Relaxed structures: CaY2HfAs4

In CaY2HfAs4, one Hf atom in 4 was replaced by Sc, V or Ta. All runs used one cell of 32 atoms, in which the atoms and the lattice relaxed.

CaY2HfAs4 (P2/m), relaxed in r2SCAN:
{"group": "P2/m", "cell": {"a": 6.973, "b": 4.045, "c": 7.057, "beta": 109.03}, "sites": [["As", "2m", 0.237, 0, 0.7351], ["As", "2n", 0.245, 0.5, 0.262], ["Ca", "1a", 0, 0, 0], ["Hf", "1f", 0, 0.5, 0.5], ["Y", "1e", 0.5, 0.5, 0], ["Y", "1g", 0.5, 0, 0.5]]}

CaY2HfAs4 (P2/m), relaxed in PBEsol:
{"group": "P2/m", "cell": {"a": 6.887, "b": 3.996, "c": 6.976, "beta": 109.08}, "sites": [["As", "2m", 0.2373, 0, 0.736], ["As", "2n", 0.2448, 0.5, 0.2609], ["Ca", "1a", 0, 0, 0], ["Hf", "1f", 0, 0.5, 0.5], ["Y", "1e", 0.5, 0.5, 0], ["Y", "1g", 0.5, 0, 0.5]]}

CaY2HfAs4 (P2/m), relaxed in HSEsol:
{"group": "P2/m", "cell": {"a": 6.903, "b": 4.005, "c": 6.991, "beta": 109.03}, "sites": [["As", "2m", 0.2374, 0, 0.7357], ["As", "2n", 0.2451, 0.5, 0.2616], ["Ca", "1a", 0, 0, 0], ["Hf", "1f", 0, 0.5, 0.5], ["Y", "1e", 0.5, 0.5, 0], ["Y", "1g", 0.5, 0, 0.5]]}

CaY2HfAs4 (P2/m), relaxed in HSE06:
{"group": "P2/m", "cell": {"a": 6.966, "b": 4.042, "c": 7.054, "beta": 109.0}, "sites": [["As", "2m", 0.2374, 0, 0.7353], ["As", "2n", 0.2454, 0.5, 0.2622], ["Ca", "1a", 0, 0, 0], ["Hf", "1f", 0, 0.5, 0.5], ["Y", "1e", 0.5, 0.5, 0], ["Y", "1g", 0.5, 0, 0.5]]}

Sc substituting for Hf in CaY2HfAs4 (P2/m), 1 in 4, relaxed in r2SCAN:
{"group": "C2/m", "cell": {"a": 13.986, "b": 16.217, "c": 8.152, "beta": 125.0}, "sites": [["As", "4i", 0.2413, 0, 0.7376], ["As", "4i", 0.2459, 0.5, 0.7417], ["As", "8j", 0.001, 0.1249, 0.2665], ["As", "8j", 0.0013, 0.3731, 0.2621], ["As", "8j", 0.2409, 0.2501, 0.7373], ["Ca", "8j", 0.2497, 0.3752, 0.9992], ["Hf", "2c", 0, 0, 0.5], ["Hf", "4h", 0, 0.2511, 0.5], ["Sc", "2d", 0, 0.5, 0.5], ["Y", "2a", 0, 0, 0], ["Y", "2b", 0, 0.5, 0], ["Y", "4g", 0, 0.2497, 0], ["Y", "8j", 0.2497, 0.3753, 0.5005]]}

Sc substituting for Hf in CaY2HfAs4 (P2/m), 1 in 4, relaxed in PBEsol:
{"group": "C2/m", "cell": {"a": 13.809, "b": 16.004, "c": 8.053, "beta": 124.95}, "sites": [["As", "4i", 0.2416, 0, 0.7385], ["As", "4i", 0.2454, 0.5, 0.7419], ["As", "8j", 0.0007, 0.125, 0.2653], ["As", "8j", 0.001, 0.3735, 0.262], ["As", "8j", 0.2416, 0.25, 0.7385], ["Ca", "8j", 0.2497, 0.3752, 0.9993], ["Hf", "2c", 0, 0, 0.5], ["Hf", "4h", 0, 0.2508, 0.5], ["Sc", "2d", 0, 0.5, 0.5], ["Y", "2a", 0, 0, 0], ["Y", "2b", 0, 0.5, 0], ["Y", "4g", 0, 0.2496, 0], ["Y", "8j", 0.2497, 0.3752, 0.5004]]}

V substituting for Hf in CaY2HfAs4 (P2/m), 1 in 4, spin-polarized, relaxed in r2SCAN:
{"group": "C2/m", "cell": {"a": 13.908, "b": 16.177, "c": 8.122, "beta": 124.92}, "sites": [["As", "4i", 0.2391, 0.5, 0.736], ["As", "4i", 0.2416, 0, 0.7377], ["As", "8j", 0.0007, 0.3756, 0.2668], ["As", "8j", 0.0012, 0.125, 0.2652], ["As", "8j", 0.2414, 0.2498, 0.7378], ["Ca", "8j", 0.2497, 0.3752, 0.9991], ["Hf", "2c", 0, 0, 0.5], ["Hf", "4h", 0, 0.2521, 0.5], ["V", "2d", 0, 0.5, 0.5], ["Y", "2a", 0, 0, 0], ["Y", "2b", 0, 0.5, 0], ["Y", "4g", 0, 0.2517, 0], ["Y", "8j", 0.249, 0.3754, 0.5006]]}

V substituting for Hf in CaY2HfAs4 (P2/m), 1 in 4, spin-polarized, relaxed in PBEsol:
{"group": "C2/m", "cell": {"a": 13.705, "b": 15.938, "c": 8.017, "beta": 124.85}, "sites": [["As", "4i", 0.2351, 0.5, 0.7332], ["As", "4i", 0.2422, 0, 0.7392], ["As", "8j", 0.0001, 0.3779, 0.2694], ["As", "8j", 0.001, 0.1254, 0.2634], ["As", "8j", 0.2421, 0.2499, 0.7392], ["Ca", "8j", 0.25, 0.3751, 0.9996], ["Hf", "2c", 0, 0, 0.5], ["Hf", "4h", 0, 0.2513, 0.5], ["V", "2d", 0, 0.5, 0.5], ["Y", "2a", 0, 0, 0], ["Y", "2b", 0, 0.5, 0], ["Y", "4g", 0, 0.2529, 0], ["Y", "8j", 0.249, 0.3753, 0.5002]]}

Ta substituting for Hf in CaY2HfAs4 (P2/m), 1 in 4, relaxed in r2SCAN:
{"group": "C2/m", "cell": {"a": 13.891, "b": 16.122, "c": 8.124, "beta": 124.97}, "sites": [["As", "4i", 0.2352, 0.5, 0.7325], ["As", "4i", 0.242, 0, 0.7386], ["As", "8j", 0.0006, 0.3776, 0.2688], ["As", "8j", 0.001, 0.1251, 0.2637], ["As", "8j", 0.2417, 0.2501, 0.7384], ["Ca", "8j", 0.2498, 0.125, 0.9995], ["Hf", "2c", 0, 0, 0.5], ["Hf", "4h", 0, 0.2509, 0.5], ["Ta", "2d", 0, 0.5, 0.5], ["Y", "2a", 0, 0, 0], ["Y", "2b", 0, 0.5, 0], ["Y", "4g", 0, 0.2515, 0], ["Y", "8j", 0.2498, 0.3749, 0.4996]]}

Ta substituting for Hf in CaY2HfAs4 (P2/m), 1 in 4, relaxed in PBEsol:
{"group": "C2/m", "cell": {"a": 13.716, "b": 15.914, "c": 8.026, "beta": 124.87}, "sites": [["As", "4i", 0.2365, 0.5, 0.7345], ["As", "4i", 0.2425, 0, 0.7398], ["As", "8j", 0.0002, 0.3776, 0.2678], ["As", "8j", 0.0007, 0.1252, 0.263], ["As", "8j", 0.242, 0.2501, 0.7394], ["Ca", "8j", 0.2498, 0.125, 0.9996], ["Hf", "2c", 0, 0, 0.5], ["Hf", "4h", 0, 0.2506, 0.5], ["Ta", "2d", 0, 0.5, 0.5], ["Y", "2a", 0, 0, 0], ["Y", "2b", 0, 0.5, 0], ["Y", "4g", 0, 0.2519, 0], ["Y", "8j", 0.2498, 0.375, 0.4998]]}

Ta substituting for Hf in CaY2HfAs4 (P2/m), 1 in 4, relaxed in HSEsol:
{"group": "C2/m", "cell": {"a": 13.748, "b": 15.951, "c": 8.044, "beta": 124.95}, "sites": [["As", "4i", 0.2352, 0.5, 0.7327], ["As", "4i", 0.2423, 0, 0.7391], ["As", "8j", 0.0004, 0.3778, 0.2685], ["As", "8j", 0.001, 0.1251, 0.2631], ["As", "8j", 0.242, 0.2501, 0.7389], ["Ca", "8j", 0.2498, 0.1251, 0.9995], ["Hf", "2c", 0, 0, 0.5], ["Hf", "4h", 0, 0.2508, 0.5], ["Ta", "2d", 0, 0.5, 0.5], ["Y", "2a", 0, 0, 0], ["Y", "2b", 0, 0.5, 0], ["Y", "4g", 0, 0.2518, 0], ["Y", "8j", 0.2498, 0.375, 0.4996]]}

Ta substituting for Hf in CaY2HfAs4 (P2/m), 1 in 4, relaxed in HSE06:
{"group": "C2/m", "cell": {"a": 13.873, "b": 16.1, "c": 8.118, "beta": 124.96}, "sites": [["As", "4i", 0.2347, 0.5, 0.7318], ["As", "4i", 0.2422, 0, 0.7386], ["As", "8j", 0.0006, 0.3779, 0.269], ["As", "8j", 0.0012, 0.1251, 0.2634], ["As", "8j", 0.2419, 0.2501, 0.7384], ["Ca", "8j", 0.2498, 0.1251, 0.9994], ["Hf", "2c", 0, 0, 0.5], ["Hf", "4h", 0, 0.2509, 0.5], ["Ta", "2d", 0, 0.5, 0.5], ["Y", "2a", 0, 0, 0], ["Y", "2b", 0, 0.5, 0], ["Y", "4g", 0, 0.2517, 0], ["Y", "8j", 0.2498, 0.3749, 0.4995]]}
